Relaxed structures: TiNbSi4

One point defect at a time was put into TiNbSi4: Si vacancy (site 3 of 4); Ti vacancy; Nb vacancy. The perfect cell has 30 atoms. Its lattice was held, and the atoms relaxed.

A neutral Si vacancy (site 3 of 4) in TiNbSi4 (Amm2), 30-atom cell, relaxed in PBE (Quantum ESPRESSO):
29
Lattice="3.5945 -7.1047 0 -3.5945 -1.7762 -6.8993 3.5945 1.7762 -6.8993" pbc="T T T"
Ti 1.798 -3.613 -12.441
Si 1.849 -5.35 -10.4
Si 0.135 -3.458 -10.393
Si 3.5 -3.432 -10.394
Si 0.094 -0.12 -10.394
Nb 0.011 -5.321 -8.366
Nb 3.594 -5.329 -8.355
Nb -0.051 -1.78 -8.319
Nb 3.645 -1.773 -8.319
Si 1.777 -3.504 -7.7
Si 1.818 -0.048 -7.7
Si 1.784 -7.102 -7.64
Si -1.797 -3.552 -7.587
Si 5.405 -3.555 -7.64
Si 3.573 -3.563 -6.066
Si 0.022 0.01 -6.066
Si 0 -7.105 -6.015
Si -0.016 -3.548 -5.931
Si 3.611 -0.004 -5.931
Ti 1.803 -5.325 -5.474
Ti 5.386 -5.332 -5.474
Ti 1.797 -1.776 -5.496
Ti -1.798 -1.716 -5.542
Si 1.745 -7.083 -3.5
Si 3.594 -5.329 -3.497
Si 1.837 -3.495 -3.492
Si -0.135 -1.87 -3.494
Si 1.758 -0.058 -3.492
Nb -0.011 -0.008 -1.467

A neutral Ti vacancy in TiNbSi4 (Amm2), 30-atom cell, relaxed in PBE (Quantum ESPRESSO):
29
Lattice="3.5945 -7.1047 0 -3.5945 -1.7762 -6.8993 3.5945 1.7762 -6.8993" pbc="T T T"
Ti 1.794 -3.547 -12.392
Si 1.789 -1.75 -10.458
Si 0.044 0.003 -10.5
Si 1.794 -5.334 -10.39
Si 0.01 -3.564 -10.394
Si 3.594 -3.552 -10.406
Nb 0 -5.329 -8.381
Nb 3.607 -5.326 -8.382
Nb 0.022 -1.775 -8.368
Nb 3.581 -1.778 -8.382
Si 1.803 -7.133 -7.603
Si 1.774 -3.569 -7.64
Si -1.803 -3.524 -7.603
Si 5.415 -3.535 -7.64
Si 1.797 0 -7.555
Si 3.594 -3.552 -6.078
Si 0.069 -7.227 -5.965
Si -0.069 -3.43 -5.965
Si -0.083 -0.134 -5.941
Si 3.677 0.134 -5.941
Ti 1.8 -5.334 -5.492
Ti 5.357 -5.333 -5.475
Ti 1.832 -1.771 -5.475
Si 1.806 -7.131 -3.559
Si -0.044 -1.779 -3.601
Si 3.584 -5.317 -3.494
Si 1.801 -3.547 -3.491
Si 1.797 0 -3.479
Nb 3.573 -7.106 -1.468

A neutral Nb vacancy in TiNbSi4 (Amm2), 30-atom cell, relaxed in PBE (Quantum ESPRESSO):
29
Lattice="3.5945 -7.1047 0 -3.5945 -1.7762 -6.8993 3.5945 1.7762 -6.8993" pbc="T T T"
Ti 1.79 -3.547 -12.349
Si 1.797 -5.329 -10.378
Si 3.597 -3.539 -10.404
Si -0.004 -3.516 -10.312
Si 1.759 -1.781 -10.297
Si 0.004 -0.037 -10.312
Nb 3.618 -1.773 -8.357
Nb -0.006 -5.327 -8.345
Nb 3.601 -5.331 -8.345
Si 1.864 -7.221 -7.707
Si -1.699 -3.408 -7.739
Si 1.73 -3.436 -7.707
Si 1.699 -0.144 -7.739
Si 5.392 -3.552 -7.58
Si 3.594 0 -6.161
Si 0 -3.511 -6.076
Si 0 -0.042 -6.076
Si 0.025 -7.092 -6.022
Si 3.57 -3.565 -6.022
Ti 1.797 -5.329 -5.46
Ti -1.832 -1.785 -5.452
Ti 1.832 -1.767 -5.452
Ti 5.399 -5.334 -5.45
Si 1.78 -7.097 -3.498
Si 3.592 -5.341 -3.505
Si 1.814 -3.56 -3.498
Si 0 -1.776 -3.508
Si 1.835 0.005 -3.397
Nb 3.571 -7.108 -1.457
